Crystal record: Pd4GeSi3 (Cmc21)

Pd4GeSi3 was derived from Pt4GeSi3 (Cmc21; itself made from PtSi by substitution) by replacing Pt by Pd.

GPAW relaxed the cell in PBEsol, with GPAW's PBE PAW data sets, plane waves to 600 eV, Gaussian smearing of 0.1 eV. A copy was also relaxed with the machine-learned potential PET-OMat-S.

Computing times, on virtual CPUs of a shared server
Method | k-points | One run
PBEsol (GPAW) | 5×5×5 | 3.4 min on 8 CPUs
r2SCAN (VASP) | 5×5×5 | not given
PET-OMat-S | n/a | under 1 s on 1 CPU
One run is the wall time to compute the 16-atom cell from scratch, at fixed geometry with those k-points, plus any analysis of its bands, orbitals and charges, which differs between methods.

The density of states is a broadened average over interpolated bands, and can be 20% or more from the value at the Fermi level itself.

Orthorhombic, Cmc21 (No. 36), with a = 6.995 Å, b = 12.246 Å, c = 5.575 Å
Si 8b (0.247, 0.3365, 0.320), 4a (0, 0.5893, 0.177)
Ge 4a (0, 0.0839, 0.178)
Pd 8b (0.262, 0.0310, 0.496), 4a (0, 0.2209, 0.509), 4a (0, 0.2797, 0.003)

Method | Formation energy (eV/atom) | Volume per atom (Å³) | Bulk modulus (GPa) | Density of states within 0.4 eV of E_F (states/eV per atom)
PBEsol | −0.585 | 14.92 | n/a | 0.27
PET-OMat-S | −0.504 | 15.47 | 135 | n/a

It has no band gap in PBEsol.

At 0 K, PET-OMat-S finds no imaginary vibration in a supercell of 32 atoms.